Relaxed structures: NbW

One point defect at a time was put into NbW: Nb vacancy; W vacancy; Nb-on-W antisite. The perfect cell has 32 atoms. Its lattice was held, and the atoms relaxed.

A neutral Nb vacancy in NbW (P4/nmm), 32-atom cell, relaxed in r2SCAN:
{"group": "I4mm", "cell": {"a": 9.09, "c": 13.014}, "sites": [["Nb", "2a", 0, 0, 0.4375], ["Nb", "4b", 0, 0.5, 0.4402], ["Nb", "8c", 0.2499, 0.2499, 0.4408], ["Nb", "8d", 0, 0.2409, 0.8128], ["Nb", "8d", 0, 0.2534, 0.309], ["W", "2a", 0, 0, 0.1822], ["W", "2a", 0, 0, 0.6799], ["W", "4b", 0, 0.5, 0.1846], ["W", "8c", 0.2494, 0.2494, 0.6845], ["W", "8d", 0, 0.2471, 0.0656], ["W", "8d", 0, 0.2515, 0.5652]]}

A neutral Nb vacancy in NbW (P4/nmm), 32-atom cell, relaxed in PBEsol:
{"group": "I4mm", "cell": {"a": 9.041, "c": 12.891}, "sites": [["Nb", "2a", 0, 0, 0.4373], ["Nb", "4b", 0, 0.5, 0.4397], ["Nb", "8c", 0.2497, 0.2497, 0.9403], ["Nb", "8d", 0, 0.2419, 0.8129], ["Nb", "8d", 0, 0.2529, 0.3096], ["W", "2a", 0, 0, 0.1828], ["W", "2a", 0, 0, 0.6808], ["W", "4b", 0, 0.5, 0.185], ["W", "8c", 0.2494, 0.2494, 0.6849], ["W", "8d", 0, 0.2475, 0.0652], ["W", "8d", 0, 0.2512, 0.5647]]}

A neutral W vacancy in NbW (P4/nmm), 32-atom cell, relaxed in r2SCAN:
{"group": "I4mm", "cell": {"a": 9.09, "c": 13.014}, "sites": [["Nb", "2a", 0, 0, 0.4454], ["Nb", "2a", 0, 0, 0.9419], ["Nb", "4b", 0, 0.5, 0.4391], ["Nb", "8c", 0.2492, 0.2492, 0.4397], ["Nb", "8d", 0, 0.2419, 0.3055], ["Nb", "8d", 0, 0.2528, 0.812], ["W", "2a", 0, 0, 0.6867], ["W", "4b", 0, 0.5, 0.1841], ["W", "8c", 0.2492, 0.2492, 0.6836], ["W", "8d", 0, 0.2487, 0.0671], ["W", "8d", 0, 0.2509, 0.5658]]}

A neutral W vacancy in NbW (P4/nmm), 32-atom cell, relaxed in PBEsol:
{"group": "I4mm", "cell": {"a": 9.041, "c": 12.891}, "sites": [["Nb", "2a", 0, 0, 0.444], ["Nb", "2a", 0, 0, 0.942], ["Nb", "4b", 0, 0.5, 0.439], ["Nb", "8c", 0.2494, 0.2494, 0.4393], ["Nb", "8d", 0, 0.2425, 0.306], ["Nb", "8d", 0, 0.2524, 0.8123], ["W", "2a", 0, 0, 0.687], ["W", "4b", 0, 0.5, 0.1847], ["W", "8c", 0.249, 0.249, 0.684], ["W", "8d", 0, 0.2485, 0.0667], ["W", "8d", 0, 0.2507, 0.5652]]}

A neutral Nb-on-W antisite in NbW (P4/nmm), 32-atom cell, relaxed in r2SCAN:
{"group": "I4mm", "cell": {"a": 9.09, "c": 13.014}, "sites": [["Nb", "2a", 0, 0, 0.1848], ["Nb", "2a", 0, 0, 0.4406], ["Nb", "2a", 0, 0, 0.9399], ["Nb", "4b", 0, 0.5, 0.4401], ["Nb", "8c", 0.25, 0.25, 0.44], ["Nb", "8d", 0, 0.2497, 0.8099], ["Nb", "8d", 0, 0.2515, 0.3107], ["W", "2a", 0, 0, 0.6845], ["W", "4b", 0, 0.5, 0.1843], ["W", "8c", 0.2494, 0.2494, 0.6842], ["W", "8d", 0, 0.2496, 0.5658], ["W", "8d", 0, 0.252, 0.0649]]}

A neutral Nb-on-W antisite in NbW (P4/nmm), 32-atom cell, relaxed in PBEsol:
{"group": "I4mm", "cell": {"a": 9.041, "c": 12.891}, "sites": [["Nb", "2a", 0, 0, 0.1854], ["Nb", "2a", 0, 0, 0.4402], ["Nb", "2a", 0, 0, 0.9395], ["Nb", "4b", 0, 0.5, 0.4396], ["Nb", "8c", 0.25, 0.25, 0.4395], ["Nb", "8d", 0, 0.2497, 0.8103], ["Nb", "8d", 0, 0.2513, 0.311], ["W", "2a", 0, 0, 0.6849], ["W", "4b", 0, 0.5, 0.1848], ["W", "8c", 0.2494, 0.2494, 0.6847], ["W", "8d", 0, 0.2496, 0.5652], ["W", "8d", 0, 0.2517, 0.0645]]}
